Sr2Zn2In2Cd3Ga (C2)

This crystal was built from SrZnInGa2 (Imm2) by replacing 75% of the Ga by Cd in an ordered pattern.

How was it computed?
Our DFT code relaxed the cell in r2SCAN, with our DFT code's soft PAW datasets, plane waves to 500 eV, Gaussian smearing of 0.1 eV. A copy was also relaxed with PBEsol (our DFT code), the machine-learned potential PET-OMat-S and OFR2 (VASP).

Computing times, on virtual CPUs of a shared AMD EPYC server
Method | k-points | One run
r2SCAN (our DFT code) | 5×5×5 | 2.3 min on 1 CPU
PBEsol (our DFT code) | 5×5×5 | 85 s on 1 CPU
OFR2 (VASP) | 5×5×5 | not given
PET-OMat-S | n/a | under 1 s on 1 CPU
One run is the wall time to compute the 10-atom cell from scratch, at fixed geometry with those k-points, plus any analysis of its bands, orbitals and charges, which differs between methods.

OFR2 is an orbital-free form of r2SCAN, made for metals, which takes the density's Laplacian in place of the kinetic energy density. The density of states is a broadened average over interpolated bands, and can be 20% or more from the value at the Fermi level itself.

Where are the atoms?
The crystal is monoclinic (C2). Its primitive cell in POSCAR format:
Sr2Zn2In2Cd3Ga
1.0
4.5509 4.5651 0
4.552 -4.566 0
-2.2755 -2.2826 -5.8816
Zn Cd Ga Sr In
2 3 1 2 2
Direct
0.1278 0.4894 0.2339
0.6061 0.0106 0.2339
0.4063 0.0096 0.7877
0.8814 0.4904 0.7877
0.9933 0.75 0.4867
0.49 0.25 0.48
0.0088 0.9996 0.0098
0.501 0.5004 0.0098
0.4939 0.75 0.4877
0.9944 0.25 0.4888

What does the calculation predict?
Property | Method and value
Formation energy (eV/atom) | r2SCAN gives −0.340, PBEsol gives −0.295, PET-OMat-S gives −0.279, OFR2 gives −0.320
Volume per atom (Å³) | r2SCAN gives 24.44, PBEsol gives 23.74, PET-OMat-S gives 25.35, OFR2 gives 23.79
Bulk modulus (GPa) | PBEsol gives 49, PET-OMat-S gives 40
Density of states within 0.4 eV of E_F (states/eV per atom) | r2SCAN gives 0.40, PBEsol gives 0.42, OFR2 gives 0.41

It has no band gap in r2SCAN.

What is known of its stability?
At 0 K, r2SCAN finds no imaginary vibration at the zone centre. Its r2SCAN energy of mixing from SrZnInGa2 and SrZnInCd2 in the Imm2 structure is +11 meV/atom.